Relaxed structures: Ti2RhN

In Ti2RhN, every Rh atom was replaced by Ir or Pt. Each began in the structure of Ti2RhN, and the atoms and the lattice relaxed within its symmetry.

Ti2RhN (R-3m), relaxed in BEEF-vdW (VASP):
{"group": "R-3m", "cell": {"a": 2.958, "c": 19.916}, "sites": [["N", "3b", 0, 0, 0.5], ["Rh", "3a", 0, 0, 0], ["Ti", "6c", 0, 0, 0.2269]]}

Ti2RhN (R-3m), relaxed in r2SCAN+SOC (our DFT code):
{"group": "R-3m", "cell": {"a": 2.94, "c": 19.731}, "sites": [["N", "3b", 0, 0, 0.5], ["Rh", "3a", 0, 0, 0], ["Ti", "6c", 0, 0, 0.2273]]}

Ti2RhN (R-3m), relaxed in HISS (our DFT code):
{"group": "R-3m", "cell": {"a": 2.926, "c": 19.467}, "sites": [["N", "3b", 0, 0, 0.5], ["Rh", "3a", 0, 0, 0], ["Ti", "6c", 0, 0, 0.2281]]}

Ti2IrN (R-3m), relaxed in PBEsol (our DFT code):
{"group": "R-3m", "cell": {"a": 2.897, "c": 19.951}, "sites": [["Ir", "3a", 0, 0, 0], ["N", "3b", 0, 0, 0.5], ["Ti", "6c", 0, 0, 0.2262]]}

Ti2IrN (R-3m), relaxed in r2SCAN+SOC (our DFT code):
{"group": "R-3m", "cell": {"a": 2.923, "c": 20.003}, "sites": [["Ir", "3a", 0, 0, 0], ["N", "3b", 0, 0, 0.5], ["Ti", "6c", 0, 0, 0.2265]]}

Ti2IrN (R-3m), relaxed in HISS (our DFT code):
{"group": "R-3m", "cell": {"a": 2.905, "c": 19.796}, "sites": [["Ir", "3a", 0, 0, 0], ["N", "3b", 0, 0, 0.5], ["Ti", "6c", 0, 0, 0.2269]]}

Ti2IrN (R-3m), relaxed in HSE06 (our DFT code):
{"group": "R-3m", "cell": {"a": 2.913, "c": 19.866}, "sites": [["Ir", "3a", 0, 0, 0], ["N", "3b", 0, 0, 0.5], ["Ti", "6c", 0, 0, 0.2267]]}

Ti2PtN (R-3m), relaxed in PBEsol (our DFT code):
{"group": "R-3m", "cell": {"a": 2.928, "c": 20.056}, "sites": [["N", "3b", 0, 0, 0.5], ["Pt", "3a", 0, 0, 0], ["Ti", "6c", 0, 0, 0.2247]]}

Ti2PtN (R-3m), relaxed in BEEF-vdW (VASP):
{"group": "R-3m", "cell": {"a": 2.973, "c": 20.297}, "sites": [["N", "3b", 0, 0, 0.5], ["Pt", "3a", 0, 0, 0], ["Ti", "6c", 0, 0, 0.2247]]}

Ti2PtN (R-3m), relaxed in r2SCAN+SOC (our DFT code):
{"group": "R-3m", "cell": {"a": 2.952, "c": 20.108}, "sites": [["N", "3b", 0, 0, 0.5], ["Pt", "3a", 0, 0, 0], ["Ti", "6c", 0, 0, 0.225]]}

Ti2PtN (R-3m), relaxed in HISS (our DFT code):
{"group": "R-3m", "cell": {"a": 2.939, "c": 19.897}, "sites": [["N", "3b", 0, 0, 0.5], ["Pt", "3a", 0, 0, 0], ["Ti", "6c", 0, 0, 0.2251]]}

Ti2PtN (R-3m), relaxed in HSE06 (our DFT code):
{"group": "R-3m", "cell": {"a": 2.948, "c": 19.956}, "sites": [["N", "3b", 0, 0, 0.5], ["Pt", "3a", 0, 0, 0], ["Ti", "6c", 0, 0, 0.2249]]}

Ti2PtN (R-3m), held on the lattice of Ti2RhN, relaxed in r2SCAN (our DFT code):
{"group": "R-3m", "cell": {"a": 2.939, "c": 19.725}, "sites": [["N", "3b", 0, 0, 0.5], ["Pt", "3a", 0, 0, 0], ["Ti", "6c", 0, 0, 0.2251]]}

Ti2PtN (R-3m), held on the lattice of Ti2RhN, relaxed in PBEsol (our DFT code):
{"group": "R-3m", "cell": {"a": 2.914, "c": 19.669}, "sites": [["N", "3b", 0, 0, 0.5], ["Pt", "3a", 0, 0, 0], ["Ti", "6c", 0, 0, 0.225]]}

Ti2PtN (R-3m), held on the lattice of Ti2RhN, relaxed in r2SCAN+SOC (our DFT code):
{"group": "R-3m", "cell": {"a": 2.94, "c": 19.729}, "sites": [["N", "3b", 0, 0, 0.5], ["Pt", "3a", 0, 0, 0], ["Ti", "6c", 0, 0, 0.2252]]}

Ti2PtN (R-3m), held on the lattice of Ti2RhN, relaxed in HISS (our DFT code):
{"group": "R-3m", "cell": {"a": 2.927, "c": 19.46}, "sites": [["N", "3b", 0, 0, 0.5], ["Pt", "3a", 0, 0, 0], ["Ti", "6c", 0, 0, 0.2254]]}

Ti2PtN (R-3m), held on the lattice of Ti2RhN, relaxed in HSE06 (our DFT code):
{"group": "R-3m", "cell": {"a": 2.932, "c": 19.546}, "sites": [["N", "3b", 0, 0, 0.5], ["Pt", "3a", 0, 0, 0], ["Ti", "6c", 0, 0, 0.2252]]}
